Relaxed structures: In2Ga2Sb3P

Biaxial strain was applied to In2Ga2Sb3P in the (0001) plane. Positive strain is tensile. Indices refer to the conventional cell of the ordered crystal (R3m). The atoms and the rest of the lattice relaxed, so that the only stress is the imposed one.

In2Ga2Sb3P (R3m), -1% biaxial strain in the (0001) plane, relaxed in PBE (VASP):
{"group": "R3m", "cell": {"a": 4.385, "c": 43.852}, "sites": [["Ga", "3a", 0, 0, 0.5047], ["Ga", "3a", 0, 0, 0.9984], ["In", "3a", 0, 0, 0.2443], ["In", "3a", 0, 0, 0.7507], ["P", "3a", 0, 0, 0.1857], ["Sb", "3a", 0, 0, 0.4433], ["Sb", "3a", 0, 0, 0.6856], ["Sb", "3a", 0, 0, 0.9374]]}

In2Ga2Sb3P (R3m), +1% biaxial strain in the (0001) plane, relaxed in PBE (VASP):
{"group": "R3m", "cell": {"a": 4.474, "c": 43.414}, "sites": [["Ga", "3a", 0, 0, 0.5048], ["Ga", "3a", 0, 0, 0.9987], ["In", "3a", 0, 0, 0.2449], ["In", "3a", 0, 0, 0.7512], ["P", "3a", 0, 0, 0.1855], ["Sb", "3a", 0, 0, 0.4427], ["Sb", "3a", 0, 0, 0.6853], ["Sb", "3a", 0, 0, 0.9369]]}

In2Ga2Sb3P (R3m), +2% biaxial strain in the (0001) plane, relaxed in PBE (VASP):
{"group": "R3m", "cell": {"a": 4.518, "c": 43.178}, "sites": [["Ga", "3a", 0, 0, 0.5049], ["Ga", "3a", 0, 0, 0.9988], ["In", "3a", 0, 0, 0.2451], ["In", "3a", 0, 0, 0.7515], ["P", "3a", 0, 0, 0.1854], ["Sb", "3a", 0, 0, 0.4424], ["Sb", "3a", 0, 0, 0.6852], ["Sb", "3a", 0, 0, 0.9367]]}

In2Ga2Sb3P (R3m), +2% biaxial strain in the (0001) plane, other dimensions held, relaxed in PBE (VASP):
{"group": "R3m", "cell": {"a": 4.518, "c": 43.629}, "sites": [["Ga", "3a", 0, 0, 0.5047], ["Ga", "3a", 0, 0, 0.9987], ["In", "3a", 0, 0, 0.245], ["In", "3a", 0, 0, 0.7513], ["P", "3a", 0, 0, 0.1857], ["Sb", "3a", 0, 0, 0.4425], ["Sb", "3a", 0, 0, 0.6853], ["Sb", "3a", 0, 0, 0.9368]]}
